Relaxed structures: CdZnW2O8

The amount of N in CdZnW2O8 was varied, by putting it in place of one O atom (site 2 of 4) in cells of 24 and 12 atoms. In each cell the atoms and the lattice relaxed.

CdZnW2O8 (P2), relaxed in PBE (VASP):
{"group": "P2", "cell": {"a": 4.91, "b": 5.973, "c": 5.05, "beta": 91.14}, "sites": [["Cd", "1d", 0.5, 0.679, 0.5], ["O", "2e", 0.1978, 0.9068, 0.6916], ["O", "2e", 0.2169, 0.1084, 0.1929], ["O", "2e", 0.2475, 0.6307, 0.1303], ["O", "2e", 0.2495, 0.3626, 0.659], ["W", "1a", 0, 0.8264, 0], ["W", "1b", 0, 0.1795, 0.5], ["Zn", "1c", 0.5, 0.2981, 0]]}

N substituting for O (site 2 of 4) in CdZnW2O8 (P2), 6.25% N, spin-polarized, relaxed in PBE (VASP):
24
Lattice="-4.8731 -0.0751 -5.0504 4.9962 0.1303 -5.0628 4.811 -5.9136 0.0231" pbc="T T T"
O -0.876 -0.526 -8.52
O 3.695 -3.715 -8.394
Cd 2.558 -1.824 -7.625
W 4.879 -4.801 -7.546
O 1.215 -3.813 -6.762
O 6.11 -3.701 -6.806
O 1.072 -0.501 -6.616
O 3.81 -5.205 -5.999
O 3.824 -2.007 -5.808
O -1.12 -2.108 -5.701
Zn 2.347 -4.163 -4.968
Zn 7.258 -4.069 -5.025
W 0.115 -1 -5.041
W 5.008 -0.929 -5.017
O 1.316 -2.216 -4.447
O 6.189 -2.157 -4.391
O 0.997 -5.391 -4.061
O 5.901 -5.222 -4.085
O -0.874 -0.574 -3.439
O 3.596 -3.745 -3.338
W 4.837 -4.807 -2.471
Cd 2.486 -1.878 -2.509
N 0.996 -0.54 -1.597
O 3.741 -5.202 -0.928

N substituting for O (site 2 of 4) in CdZnW2O8 (P2), 12.5% N, spin-polarized, relaxed in PBE (VASP):
12
Lattice="-4.9596 -0.0965 -0.0171 0.0372 0.0915 -5.1017 -0.1154 -6.0432 0.1031" pbc="T T T"
Zn -2.696 -4.223 -4.958
W -4.766 -1.082 -5.019
O -3.611 -2.347 -4.437
O -4.01 -5.457 -4.104
O -0.903 -0.546 -3.46
O -1.338 -3.822 -3.349
Cd -2.447 -1.95 -2.499
W -0.203 -4.919 -2.4
O -3.857 -3.964 -1.73
N -3.983 -0.611 -1.612
O -1.28 -5.219 -0.912
O -1.096 -2.058 -0.717
